Crystal record: ZrNb3Se8 (P-4m2)

This crystal was modelled from ZrTi3O8 (P-4m2; itself made from TiO2 by substitution) by replacing O by Se, then replacing Ti by Nb.

We optimised the atoms and lattice with plane-wave PBEsol in VASP, keeping the symmetry. For comparison we relaxed it with the machine-learned potential MACE-MPA-0.

Computing times, on virtual CPUs of a shared server
Method | k-points | One run
PBEsol (VASP) | 6×6×3 | 4.7 min on 1 CPU
r2SCAN (VASP) | 6×6×3 | 4.9 min on 2 CPUs
MACE-MPA-0 | n/a | under 1 s on 1 CPU
One run is the wall time to compute the 12-atom cell from scratch, at fixed geometry with those k-points, plus any analysis of its bands, orbitals and charges, which differs between methods.

A machine-learned potential finds that this structure, once disturbed, distorts and gains at least 10 meV per atom. The density of states is a broadened average over interpolated bands, and can be 20% or more from the value at the Fermi level itself.

Property | PBEsol | MACE-MPA-0
Formation energy (eV/atom) | −0.767 | −0.721
Volume per atom (Å³) | 21.75 | 23.93
Density of states within 0.4 eV of E_F (states/eV per atom) | 0.41 | n/a

It has no band gap in PBEsol, and the states at the Fermi level are mainly Nb d and Se p. The tight-binding model GFN1-xTB has no result, as it relaxes the crystal to another structure.

At 0 K, MACE-MPA-0 finds it unstable, with imaginary vibration at the zone centre (down to 65i cm⁻¹).

Tetragonal, P-4m2 (No. 115), with a = 5.120 Å, c = 9.955 Å
Se 2f (1/2, 1/2, 0.271), 2g (1/2, 0, 0.008), 2g (1/2, 0, 0.482), 2e (0, 0, 0.238)
Nb 2g (0, 1/2, 0.258), 1d (0, 0, 1/2)
Zr 1b (1/2, 1/2, 0)